Al3GaTe10 (Cm)

This crystal was derived from In2Te5 (Cc) by replacing In by Ga, then replacing 75% of the Ga by Al in an ordered pattern.

How was it computed?
We optimised the atoms and lattice with plane-wave r2SCAN+rVV10 in VASP, keeping the symmetry. We then ran G0W0@r2SCAN (VASP) on the result.

Computing times, on virtual CPUs of a shared Intel Xeon server
Method | k-points | One run
r2SCAN+rVV10 (VASP) | 6×6×2 | 4.2 min on 12 CPUs
TM (VASP) | 6×6×2 | 7.9 min on 2 CPUs
HSE06 (VASP) | 4×4×1 | 2.8 min on 16 CPUs
G0W0@r2SCAN (VASP) | 4×4×1 | 20 min on 16 CPUs
evGW0@r2SCAN (VASP) | 2×2×1 | 6.4 min on 8 CPUs
One run is the wall time to compute the 14-atom cell from scratch, at fixed geometry with those k-points, plus any analysis of its bands, orbitals and charges, which differs between methods.

The G0W0@r2SCAN k-mesh misses a band edge, which was reached by a step of 0.23 eV along the r2SCAN+rVV10 bands. Spin-orbit coupling is left out of the properties listed below, though the crystal holds Te.

What does the calculation predict?
Band gap (eV): r2SCAN+rVV10 gives 1.10, G0W0@r2SCAN gives 1.48
Formation energy (eV/atom): r2SCAN+rVV10 gives −0.354
Volume per atom (Å³): r2SCAN+rVV10 gives 32.83
Harmonic-mean electron mass (m_e): r2SCAN+rVV10 gives 0.293

In r2SCAN+rVV10 the gap is indirect; the valence edge is mainly Te p; the conduction edge is mainly Te p and Ga s. The self-consistent evGW0@r2SCAN in the program VASP gives a band gap of 1.53 eV.

Where are the atoms?
The crystal is monoclinic (Cm). Its primitive cell in POSCAR format:
Al3GaTe10
1.0
-4.1714 0 -0.0208
-2.0858 8.0242 0.0156
0.0685 -0.044 -13.7304
Ga Al Te
1 3 10
Direct
0.0012 0.9964 0.9962
0.997 0.0048 0.4929
0.6131 0.7728 0.8451
0.387 0.225 0.3448
0.9849 0.029 0.2988
0.0154 0.9681 0.8009
0.6926 0.6136 0.4153
0.3051 0.3886 0.9148
0.1444 0.7101 0.5655
0.8518 0.2954 0.0643
0.2413 0.5164 0.2665
0.7592 0.4804 0.7657
0.3993 0.2002 0.5396
0.6 0.7989 0.0401